Relaxed structures: Ag2Al5

Films of Ag2Al5 with (11-20) faces were cut to different thicknesses. Each has the bulk's composition, and bare surfaces. Indices refer to the conventional cell of the ordered crystal (R-3m). On the cubic axes of the simpler crystal in which Al and Ag aren't told apart, (11-20) is of the type {110}. The in-plane lattice was held at the bulk's, and all atoms relaxed.

The (11-20) surface of Ag2Al5 (R-3m), 4.3 Å film, relaxed in PBEsol (VASP) (doubtful: the cells may differ in a second way, such as a distortion that only some of them made, so their differences needn't come from the stated change):
21
Lattice="16.0091 -0.0001 0 -0.5154 4.9485 0 0 0 15.8723" pbc="T T F"
Al 5.557 1.141 6.542
Ag 14.658 1.503 6.543
Al 3.158 2.247 6.516
Al 12.335 2.702 6.516
Ag 0.835 3.445 6.543
Al 9.936 3.807 6.542
Al 8.005 0 6.558
Al 12.622 0.22 7.936
Ag 1.083 0.985 7.936
Al 10.198 1.351 7.936
Al 7.747 2.474 7.936
Al 5.296 3.597 7.936
Ag 14.411 3.963 7.936
Al 2.871 4.728 7.936
Al 8.005 0 9.314
Al 5.557 1.141 9.33
Ag 14.658 1.503 9.329
Ag 0.835 3.445 9.329
Al 9.936 3.807 9.33
Al 3.158 2.247 9.356
Al 12.335 2.702 9.356

The (11-20) surface of Ag2Al5 (R-3m), 5.7 Å film, relaxed in PBEsol (VASP) (doubtful: the cells may differ in a second way, such as a distortion that only some of them made, so their differences needn't come from the stated change):
28
Lattice="16.0091 -0.0001 0 -0.5154 4.9485 0 0 0 17.3084" pbc="T T F"
Al 5.591 1.121 6.643
Ag 14.639 1.517 6.579
Al 3.165 2.207 6.606
Al 12.328 2.741 6.606
Ag 0.855 3.431 6.579
Al 9.902 3.827 6.643
Al 8.005 0 6.67
Al 12.617 0.256 7.845
Ag 1.071 0.973 7.819
Ag 14.423 3.976 7.819
Al 2.877 4.692 7.845
Al 10.199 1.374 7.869
Al 7.747 2.474 7.882
Al 5.294 3.574 7.869
Al 8.005 0 9.426
Al 5.552 1.1 9.439
Al 9.942 3.849 9.439
Ag 14.68 1.502 9.49
Al 3.135 2.218 9.464
Al 12.359 2.73 9.464
Ag 0.813 3.447 9.49
Al 7.747 2.474 10.639
Al 12.586 0.267 10.703
Ag 1.112 0.957 10.729
Al 10.16 1.353 10.666
Al 5.334 3.596 10.666
Ag 14.382 3.991 10.729
Al 2.908 4.681 10.703

The (11-20) surface of Ag2Al5 (R-3m), 7.2 Å film, relaxed in PBEsol (VASP):
35
Lattice="16.0091 -0.0001 0 -0.5154 4.9485 0 0 0 18.7445" pbc="T T F"
Ag 14.682 0.84 6.534
Al 12.367 2.197 6.53
Al 3.127 2.752 6.53
Ag 0.812 4.108 6.534
Al 8.005 0 6.625
Al 5.586 1.368 6.625
Al 9.908 3.58 6.625
Ag 1.042 1.631 7.837
Ag 14.452 3.318 7.837
Al 3.353 0.258 7.907
Al 12.14 4.69 7.907
Al 10.237 1.103 7.965
Al 7.747 2.474 7.993
Al 5.257 3.846 7.965
Al 8.005 0 9.372
Ag 14.781 0.852 9.372
Al 5.496 1.355 9.372
Al 12.432 2.2 9.372
Al 3.061 2.749 9.372
Al 9.998 3.593 9.372
Ag 0.713 4.096 9.372
Al 3.353 0.258 10.837
Al 10.237 1.103 10.78
Al 7.747 2.474 10.752
Al 5.257 3.846 10.78
Al 12.14 4.69 10.837
Ag 1.042 1.631 10.908
Ag 14.452 3.318 10.908
Al 8.005 0 12.12
Al 5.586 1.368 12.119
Al 9.908 3.58 12.119
Ag 14.682 0.84 12.21
Al 12.367 2.197 12.214
Al 3.127 2.752 12.214
Ag 0.812 4.108 12.21
